Computed properties of LiCdI3 (C2/m)

The starting structure is a calculated one from the Alexandria database (agm005782673).

How was it computed?
HSE06+D3: hybrid DFT (VASP), gave the structure
r2SCAN+D3(BJ): meta-GGA DFT (VASP), relaxed for itself
PET-MAD-S 1.6+D3(BJ): machine-learned potential, relaxed for itself

Computing times, on virtual CPUs of a shared Intel Xeon server
Method | k-points | One run
HSE06+D3 (VASP) | 3×3×1 | 6 min on 4 CPUs
r2SCAN+D3(BJ) (VASP) | 6×6×2 | 4.5 min on 8 CPUs
r2SCAN-L (VASP) | 6×6×2 | 7.1 min on 4 CPUs
PET-MAD-S 1.6+D3(BJ) | n/a | under 1 s on 1 CPU
One run is the wall time to compute the 10-atom cell from scratch, at fixed geometry with those k-points, plus any analysis of its bands, orbitals and charges, which differs between methods. Semilocal runs correct the energies, forces and stresses of HSE06+D3 (VASP) for a coarse k-mesh, and a single run's time leaves them out.

Spin-orbit coupling is left out of the properties listed below, though the crystal holds I. The formation energy's elemental references include the I2 molecule. HSE06+D3 (VASP): In tests on layered crystals, this functional mostly had a layer's own lattice within 1%, but put the layers 2 to 3% too far apart. The HSE06+D3 k-mesh is coarse, which can put its gap about 0.1 eV off.

Where are the atoms?
The crystal is monoclinic (C2/m). Its primitive cell in JSON:
{"lattice_angstrom": [[7.333, -2.1648, 0.0038], [7.333, 2.1648, 0.0038], [-0.8282, 0.0, 11.9697]], "species": ["Li", "Li", "Cd", "Cd", "I", "I", "I", "I", "I", "I"], "fractional": [[0.1601, 0.1601, 0.3952], [0.8399, 0.8399, 0.6048], [0.4288, 0.4288, 0.212], [0.5712, 0.5712, 0.788], [0.134, 0.134, 0.9197], [0.866, 0.866, 0.0803], [0.353, 0.353, 0.4224], [0.647, 0.647, 0.5776], [0.3813, 0.3813, 0.7529], [0.6187, 0.6187, 0.2471]]}

What does the calculation predict?
Method | Band gap (eV) | Formation energy (eV/atom) | Volume per atom (Å³) | Bulk modulus (GPa)
HSE06+D3 | 3.63 | n/a | 38.00 | n/a
r2SCAN+D3(BJ) | 3.03 | −1.167 | 36.81 | n/a
PET-MAD-S 1.6+D3(BJ) | n/a | −1.172 | 36.36 | 12

In HSE06+D3 the gap is direct; the valence edge is mainly I p; the conduction edge is mainly Cd s and I p.

What is known of its stability?
At 0 K, PET-MAD-S 1.6+D3(BJ) finds no imaginary vibration in a supercell of 40 atoms.